Relaxed structures: TlGaSTe

Biaxial strain was applied to TlGaSTe in the (0001) plane. Positive strain is tensile. The atoms and the rest of the lattice relaxed, so that the only stress is the imposed one.

TlGaSTe (P3m1), relaxed in vdW-DF3-opt1 (Quantum ESPRESSO):
{"group": "P3m1", "cell": {"a": 4.003, "c": 16.435}, "sites": [["Ga", "1a", 0, 0, 0.662], ["Ga", "1c", "2/3", "1/3", 0.3389], ["S", "1a", 0, 0, 0.1013], ["S", "1a", 0, 0, 0.3911], ["Te", "1c", "2/3", "1/3", 0.5825], ["Te", "1c", "2/3", "1/3", 0.9251], ["Tl", "1a", 0, 0, 0.8216], ["Tl", "1c", "2/3", "1/3", 0.1774]]}

TlGaSTe (P3m1), relaxed in vdW-DF-C09 (SIESTA):
{"group": "P3m1", "cell": {"a": 4.022, "c": 16.43}, "sites": [["Ga", "1a", 0, 0, 0.6618], ["Ga", "1c", "2/3", "1/3", 0.339], ["S", "1a", 0, 0, 0.0991], ["S", "1a", 0, 0, 0.3934], ["Te", "1c", "2/3", "1/3", 0.581], ["Te", "1c", "2/3", "1/3", 0.9266], ["Tl", "1a", 0, 0, 0.8225], ["Tl", "1c", "2/3", "1/3", 0.1766]]}

TlGaSTe (P3m1), +1% biaxial strain in the (0001) plane, relaxed in r2SCAN+D3(BJ) (VASP):
{"group": "P3m1", "cell": {"a": 4.04, "c": 16.539}, "sites": [["Ga", "1a", 0, 0, 0.6632], ["Ga", "1c", "2/3", "1/3", 0.3381], ["S", "1a", 0, 0, 0.1065], ["S", "1a", 0, 0, 0.3874], ["Te", "1c", "2/3", "1/3", 0.5865], ["Te", "1c", "2/3", "1/3", 0.9191], ["Tl", "1a", 0, 0, 0.8207], ["Tl", "1c", "2/3", "1/3", 0.1785]]}

TlGaSTe (P3m1), +1% biaxial strain in the (0001) plane, relaxed in rev-vdW-DF2 (VASP):
{"group": "P3m1", "cell": {"a": 4.071, "c": 16.483}, "sites": [["Ga", "1a", 0, 0, 0.6623], ["Ga", "1c", "2/3", "1/3", 0.339], ["S", "1a", 0, 0, 0.1023], ["S", "1a", 0, 0, 0.3894], ["Te", "1c", "2/3", "1/3", 0.5839], ["Te", "1c", "2/3", "1/3", 0.924], ["Tl", "1a", 0, 0, 0.8228], ["Tl", "1c", "2/3", "1/3", 0.1764]]}

TlGaSTe (P3m1), +1% biaxial strain in the (0001) plane, relaxed in vdW-DF3-opt1 (Quantum ESPRESSO):
{"group": "P3m1", "cell": {"a": 4.043, "c": 16.307}, "sites": [["Ga", "1a", 0, 0, 0.6615], ["Ga", "1c", "2/3", "1/3", 0.3397], ["S", "1a", 0, 0, 0.1017], ["S", "1a", 0, 0, 0.3905], ["Te", "1c", "2/3", "1/3", 0.5825], ["Te", "1c", "2/3", "1/3", 0.9249], ["Tl", "1a", 0, 0, 0.8225], ["Tl", "1c", "2/3", "1/3", 0.1767]]}

TlGaSTe (P3m1), +1% biaxial strain in the (0001) plane, relaxed in vdW-DF-C09 (SIESTA):
{"group": "P3m1", "cell": {"a": 4.062, "c": 16.308}, "sites": [["Ga", "1a", 0, 0, 0.6613], ["Ga", "1c", "2/3", "1/3", 0.3397], ["S", "1a", 0, 0, 0.0995], ["S", "1a", 0, 0, 0.3927], ["Te", "1c", "2/3", "1/3", 0.5811], ["Te", "1c", "2/3", "1/3", 0.9263], ["Tl", "1a", 0, 0, 0.8233], ["Tl", "1c", "2/3", "1/3", 0.1759]]}

TlGaSTe (P3m1), +2% biaxial strain in the (0001) plane, relaxed in r2SCAN+D3(BJ) (VASP):
{"group": "P3m1", "cell": {"a": 4.08, "c": 16.407}, "sites": [["Ga", "1a", 0, 0, 0.6627], ["Ga", "1c", "2/3", "1/3", 0.3388], ["S", "1a", 0, 0, 0.1066], ["S", "1a", 0, 0, 0.3868], ["Te", "1c", "2/3", "1/3", 0.5865], ["Te", "1c", "2/3", "1/3", 0.9193], ["Tl", "1a", 0, 0, 0.8217], ["Tl", "1c", "2/3", "1/3", 0.1777]]}

TlGaSTe (P3m1), +2% biaxial strain in the (0001) plane, relaxed in rev-vdW-DF2 (VASP):
{"group": "P3m1", "cell": {"a": 4.111, "c": 16.353}, "sites": [["Ga", "1a", 0, 0, 0.6619], ["Ga", "1c", "2/3", "1/3", 0.3398], ["S", "1a", 0, 0, 0.1025], ["S", "1a", 0, 0, 0.3887], ["Te", "1c", "2/3", "1/3", 0.5839], ["Te", "1c", "2/3", "1/3", 0.9239], ["Tl", "1a", 0, 0, 0.8238], ["Tl", "1c", "2/3", "1/3", 0.1756]]}

TlGaSTe (P3m1), +2% biaxial strain in the (0001) plane, relaxed in vdW-DF3-opt1 (Quantum ESPRESSO):
{"group": "P3m1", "cell": {"a": 4.083, "c": 16.174}, "sites": [["Ga", "1a", 0, 0, 0.6611], ["Ga", "1c", "2/3", "1/3", 0.3405], ["S", "1a", 0, 0, 0.1019], ["S", "1a", 0, 0, 0.3899], ["Te", "1c", "2/3", "1/3", 0.5825], ["Te", "1c", "2/3", "1/3", 0.9248], ["Tl", "1a", 0, 0, 0.8235], ["Tl", "1c", "2/3", "1/3", 0.1759]]}

TlGaSTe (P3m1), +2% biaxial strain in the (0001) plane, relaxed in vdW-DF-C09 (SIESTA):
{"group": "P3m1", "cell": {"a": 4.103, "c": 16.169}, "sites": [["Ga", "1a", 0, 0, 0.6607], ["Ga", "1c", "2/3", "1/3", 0.3408], ["S", "1a", 0, 0, 0.0999], ["S", "1a", 0, 0, 0.3922], ["Te", "1c", "2/3", "1/3", 0.5809], ["Te", "1c", "2/3", "1/3", 0.9261], ["Tl", "1a", 0, 0, 0.8242], ["Tl", "1c", "2/3", "1/3", 0.1753]]}

TlGaSTe (P3m1), +3% biaxial strain in the (0001) plane, relaxed in r2SCAN+D3(BJ) (VASP):
{"group": "P3m1", "cell": {"a": 4.12, "c": 16.265}, "sites": [["Ga", "1a", 0, 0, 0.662], ["Ga", "1c", "2/3", "1/3", 0.3398], ["S", "1a", 0, 0, 0.1068], ["S", "1a", 0, 0, 0.3863], ["Te", "1c", "2/3", "1/3", 0.5862], ["Te", "1c", "2/3", "1/3", 0.9194], ["Tl", "1a", 0, 0, 0.8226], ["Tl", "1c", "2/3", "1/3", 0.1769]]}

TlGaSTe (P3m1), +3% biaxial strain in the (0001) plane, relaxed in rev-vdW-DF2 (VASP):
{"group": "P3m1", "cell": {"a": 4.151, "c": 16.214}, "sites": [["Ga", "1a", 0, 0, 0.6611], ["Ga", "1c", "2/3", "1/3", 0.341], ["S", "1a", 0, 0, 0.1029], ["S", "1a", 0, 0, 0.3884], ["Te", "1c", "2/3", "1/3", 0.5836], ["Te", "1c", "2/3", "1/3", 0.9236], ["Tl", "1a", 0, 0, 0.8246], ["Tl", "1c", "2/3", "1/3", 0.175]]}

TlGaSTe (P3m1), +3% biaxial strain in the (0001) plane, relaxed in vdW-DF3-opt1 (Quantum ESPRESSO):
{"group": "P3m1", "cell": {"a": 4.123, "c": 16.033}, "sites": [["Ga", "1a", 0, 0, 0.6604], ["Ga", "1c", "2/3", "1/3", 0.3416], ["S", "1a", 0, 0, 0.1023], ["S", "1a", 0, 0, 0.3894], ["Te", "1c", "2/3", "1/3", 0.5822], ["Te", "1c", "2/3", "1/3", 0.9246], ["Tl", "1a", 0, 0, 0.8244], ["Tl", "1c", "2/3", "1/3", 0.1752]]}

TlGaSTe (P3m1), +3% biaxial strain in the (0001) plane, relaxed in vdW-DF-C09 (SIESTA):
{"group": "P3m1", "cell": {"a": 4.143, "c": 16.039}, "sites": [["Ga", "1a", 0, 0, 0.6599], ["Ga", "1c", "2/3", "1/3", 0.342], ["S", "1a", 0, 0, 0.1005], ["S", "1a", 0, 0, 0.3918], ["Te", "1c", "2/3", "1/3", 0.5805], ["Te", "1c", "2/3", "1/3", 0.9256], ["Tl", "1a", 0, 0, 0.8248], ["Tl", "1c", "2/3", "1/3", 0.1749]]}

TlGaSTe (P3m1), +3% biaxial strain in the (0001) plane, other dimensions held, relaxed in r2SCAN+D3(BJ) (VASP):
{"group": "P3m1", "cell": {"a": 4.12, "c": 16.671}, "sites": [["Ga", "1a", 0, 0, 0.6648], ["Ga", "1c", "2/3", "1/3", 0.3368], ["S", "1a", 0, 0, 0.1085], ["S", "1a", 0, 0, 0.3833], ["Te", "1c", "2/3", "1/3", 0.5904], ["Te", "1c", "2/3", "1/3", 0.9171], ["Tl", "1a", 0, 0, 0.822], ["Tl", "1c", "2/3", "1/3", 0.1773]]}

TlGaSTe (P3m1), +3% biaxial strain in the (0001) plane, other dimensions held, relaxed in rev-vdW-DF2 (VASP):
{"group": "P3m1", "cell": {"a": 4.151, "c": 16.61}, "sites": [["Ga", "1a", 0, 0, 0.6639], ["Ga", "1c", "2/3", "1/3", 0.3379], ["S", "1a", 0, 0, 0.1045], ["S", "1a", 0, 0, 0.3853], ["Te", "1c", "2/3", "1/3", 0.5877], ["Te", "1c", "2/3", "1/3", 0.9214], ["Tl", "1a", 0, 0, 0.824], ["Tl", "1c", "2/3", "1/3", 0.1752]]}

TlGaSTe (P3m1), +3% biaxial strain in the (0001) plane, other dimensions held, relaxed in vdW-DF3-opt1 (Quantum ESPRESSO):
{"group": "P3m1", "cell": {"a": 4.123, "c": 16.434}, "sites": [["Ga", "1a", 0, 0, 0.663], ["Ga", "1c", "2/3", "1/3", 0.3388], ["S", "1a", 0, 0, 0.1041], ["S", "1a", 0, 0, 0.3866], ["Te", "1c", "2/3", "1/3", 0.5862], ["Te", "1c", "2/3", "1/3", 0.922], ["Tl", "1a", 0, 0, 0.8236], ["Tl", "1c", "2/3", "1/3", 0.1757]]}

TlGaSTe (P3m1), +3% biaxial strain in the (0001) plane, other dimensions held, relaxed in vdW-DF-C09 (SIESTA):
{"group": "P3m1", "cell": {"a": 4.143, "c": 16.426}, "sites": [["Ga", "1a", 0, 0, 0.6624], ["Ga", "1c", "2/3", "1/3", 0.3392], ["S", "1a", 0, 0, 0.1021], ["S", "1a", 0, 0, 0.3892], ["Te", "1c", "2/3", "1/3", 0.5843], ["Te", "1c", "2/3", "1/3", 0.9234], ["Tl", "1a", 0, 0, 0.8243], ["Tl", "1c", "2/3", "1/3", 0.1752]]}
